Relaxed structures: BaSrF2I2

Films of BaSrF2I2 with (010) faces were cut to different thicknesses. Each has the bulk's composition, and bare surfaces. Indices refer to the conventional cell of the ordered crystal (P21/m). The in-plane lattice was held at the bulk's, and all atoms relaxed.

The (010) surface of BaSrF2I2 (P21/m), 4.6 Å film, relaxed in PBEsol (VASP):
12
Lattice="11.9677 0.001 0 -1.0445 7.5589 0 0 0 15.2796" pbc="T T F"
F 1.878 6.253 6.222
F 8.473 2.162 6.439
I 6.285 5.695 6.44
I 0.567 1.92 6.535
Ba 3.13 4.261 6.833
Sr 9.676 0.359 7.115
Sr 1.247 7.201 8.165
Ba 7.793 3.299 8.446
I 10.356 5.64 8.745
I 4.638 1.865 8.84
F 2.45 5.398 8.84
F 9.046 1.307 9.058

The (010) surface of BaSrF2I2 (P21/m), 6.8 Å film, relaxed in PBEsol (VASP):
18
Lattice="11.9677 0.001 0 -1.0445 7.5589 0 0 0 17.5592" pbc="T T F"
I 6.33 5.608 6.309
I 0.691 1.807 6.48
F 8.47 2.327 6.528
Ba 3.049 4.384 6.49
Sr 9.653 0.437 6.639
F 1.698 6.348 6.61
F 9.102 0.969 8.78
I 4.527 2.084 8.78
Ba 7.818 3.262 8.78
F 2.729 5.159 8.78
I 10.184 5.821 8.78
Sr 1.256 7.153 8.78
Sr 9.653 0.437 10.92
F 1.698 6.348 10.949
F 8.47 2.327 11.031
I 0.691 1.807 11.079
Ba 3.049 4.384 11.069
I 6.33 5.608 11.25

The (010) surface of BaSrF2I2 (P21/m), 9.1 Å film, relaxed in PBEsol (VASP):
24
Lattice="11.9677 0.001 0 -1.0445 7.5589 0 0 0 19.8387" pbc="T T F"
I 6.407 5.491 6.289
I 0.763 1.657 6.424
F 8.589 2.049 6.464
F 1.899 6.215 6.489
Ba 3.161 4.188 6.624
Sr 9.793 0.209 6.873
Ba 7.881 3.171 8.55
Sr 1.315 7.078 8.564
I 4.614 1.963 8.903
F 2.621 5.044 8.857
I 10.291 5.673 8.948
F 9.228 0.96 8.963
I 0.632 1.887 10.891
I 6.309 5.597 10.935
F 1.696 6.6 10.876
F 8.302 2.516 10.982
Sr 9.608 0.482 11.275
Ba 3.042 4.389 11.288
Sr 1.13 7.351 12.966
Ba 7.762 3.372 13.215
F 9.024 1.345 13.349
F 2.334 5.511 13.374
I 10.16 5.903 13.415
I 4.516 2.069 13.55
